Relaxed structures: Ti2SnSiO8

Hydrostatic pressure was applied to Ti2SnSiO8. The atoms and the lattice relaxed at each pressure.

Ti2SnSiO8 (Pmmm), unstable to distortion according to a learned potential, relaxed in r2SCAN (VASP):
{"group": "Pmmm", "cell": {"a": 2.944, "b": 6.444, "c": 6.505}, "sites": [["O", "2m", 0, 0.2907, 0], ["O", "2n", 0, 0.1883, 0.5], ["O", "2s", 0.5, 0, 0.1802], ["O", "2t", 0.5, 0.5, 0.2934], ["Si", "1a", 0, 0, 0], ["Sn", "1g", 0, 0.5, 0.5], ["Ti", "1d", 0.5, 0, 0.5], ["Ti", "1f", 0.5, 0.5, 0]]}

Ti2SnSiO8 (Pmmm), at 4 GPa, relaxed in r2SCAN (VASP):
{"group": "Pmmm", "cell": {"a": 2.935, "b": 6.402, "c": 6.463}, "sites": [["O", "2m", 0, 0.2899, 0], ["O", "2n", 0, 0.1886, 0.5], ["O", "2s", 0.5, 0, 0.1809], ["O", "2t", 0.5, 0.5, 0.293], ["Si", "1a", 0, 0, 0], ["Sn", "1g", 0, 0.5, 0.5], ["Ti", "1d", 0.5, 0, 0.5], ["Ti", "1f", 0.5, 0.5, 0]]}

Ti2SnSiO8 (Pmmm), at 4 GPa, relaxed in PBEsol (VASP):
{"group": "Pmmm", "cell": {"a": 2.926, "b": 6.409, "c": 6.466}, "sites": [["O", "2m", 0, 0.291, 0], ["O", "2n", 0, 0.188, 0.5], ["O", "2s", 0.5, 0, 0.1815], ["O", "2t", 0.5, 0.5, 0.2922], ["Si", "1a", 0, 0, 0], ["Sn", "1g", 0, 0.5, 0.5], ["Ti", "1d", 0.5, 0, 0.5], ["Ti", "1f", 0.5, 0.5, 0]]}

Ti2SnSiO8 (Pmmm), at 8 GPa, relaxed in r2SCAN (VASP):
{"group": "Pmmm", "cell": {"a": 2.925, "b": 6.365, "c": 6.425}, "sites": [["O", "2m", 0, 0.2893, 0], ["O", "2n", 0, 0.1889, 0.5], ["O", "2s", 0.5, 0, 0.1814], ["O", "2t", 0.5, 0.5, 0.2927], ["Si", "1a", 0, 0, 0], ["Sn", "1g", 0, 0.5, 0.5], ["Ti", "1d", 0.5, 0, 0.5], ["Ti", "1f", 0.5, 0.5, 0]]}

Ti2SnSiO8 (Pmmm), at 8 GPa, relaxed in PBEsol (VASP):
{"group": "Pmmm", "cell": {"a": 2.916, "b": 6.369, "c": 6.426}, "sites": [["O", "2m", 0, 0.2903, 0], ["O", "2n", 0, 0.1883, 0.5], ["O", "2s", 0.5, 0, 0.1821], ["O", "2t", 0.5, 0.5, 0.2919], ["Si", "1a", 0, 0, 0], ["Sn", "1g", 0, 0.5, 0.5], ["Ti", "1d", 0.5, 0, 0.5], ["Ti", "1f", 0.5, 0.5, 0]]}

Ti2SnSiO8 (Pmmm), at 16 GPa, relaxed in r2SCAN (VASP):
{"group": "Pmmm", "cell": {"a": 2.907, "b": 6.298, "c": 6.358}, "sites": [["O", "2m", 0, 0.2883, 0], ["O", "2n", 0, 0.1893, 0.5], ["O", "2s", 0.5, 0, 0.1823], ["O", "2t", 0.5, 0.5, 0.2922], ["Si", "1a", 0, 0, 0], ["Sn", "1g", 0, 0.5, 0.5], ["Ti", "1d", 0.5, 0, 0.5], ["Ti", "1f", 0.5, 0.5, 0]]}

Ti2SnSiO8 (Pmmm), at 16 GPa, relaxed in PBEsol (VASP):
{"group": "Pmmm", "cell": {"a": 2.898, "b": 6.298, "c": 6.356}, "sites": [["O", "2m", 0, 0.2892, 0], ["O", "2n", 0, 0.1887, 0.5], ["O", "2s", 0.5, 0, 0.183], ["O", "2t", 0.5, 0.5, 0.2915], ["Si", "1a", 0, 0, 0], ["Sn", "1g", 0, 0.5, 0.5], ["Ti", "1d", 0.5, 0, 0.5], ["Ti", "1f", 0.5, 0.5, 0]]}
